Crystal record: K2Na2ThO4 (C2/m)

The starting structure is a calculated one from the Alexandria database (agm004557730).

Our DFT code relaxed the cell in HSE06, with our DFT code's soft PAW datasets, plane waves to 420 eV, Gaussian smearing of 0.02 eV. A copy was also relaxed with r2SCAN (our DFT code) and the machine-learned potential MACE-MPA-0.

Computing times, on virtual CPUs of a shared Intel Xeon server
Method | k-points | One run
HSE06 (our DFT code) | 7×7×7 | 1.7 min on 6 CPUs
r2SCAN (our DFT code) | 7×7×7 | 92 s on 2 CPUs
r2SCAN+D3(BJ)-ATM (our DFT code) | 7×7×7 | 1.9 min on 1 CPU
rMS-RPBEl (VASP) | 7×7×7 | not given
MACE-MPA-0 | n/a | under 1 s on 1 CPU
One run is the wall time to compute the 9-atom cell from scratch, at fixed geometry with those k-points, plus any analysis of its bands, orbitals and charges, which differs between methods.

Spin-orbit coupling is left out of the properties listed below, though the crystal holds Th.

Property | Method and value
Band gap (eV) | HSE06 gives 3.32, r2SCAN gives 2.43
Formation energy (eV/atom) | HSE06 gives −2.156, r2SCAN gives −2.316, MACE-MPA-0 gives −2.258
Volume per atom (Å³) | HSE06 gives 18.64, r2SCAN gives 18.58, MACE-MPA-0 gives 19.23
Bulk modulus (GPa) | MACE-MPA-0 gives 40
Harmonic-mean electron mass (m_e) | r2SCAN gives 0.631
Shear modulus (GPa) | MACE-MPA-0 gives 22

In HSE06 the gap is direct.

At 0 K, PBEsol in our DFT code finds no imaginary vibration at the zone centre.

data_K2Na2ThO4
_symmetry_space_group_name_H-M 'C2/m'
_symmetry_Int_Tables_number 12
_cell_length_a 12.693
_cell_length_b 3.717
_cell_length_c 8.905
_cell_angle_alpha 90
_cell_angle_beta 127.02
_cell_angle_gamma 90
loop_
_atom_site_label
_atom_site_fract_x
_atom_site_fract_y
_atom_site_fract_z
O1 0.2011 0 0.2871
O2 0.4384 0 0.1005
Na1 0.3504 0 0.613
K1 0.1821 0 0.7892
Th1 0 0 0

K has 5 O at 2.71 to 2.93 Å; Na has 4 O at 2.32 to 2.34 Å; Th has 6 O at 2.28 to 2.39 Å.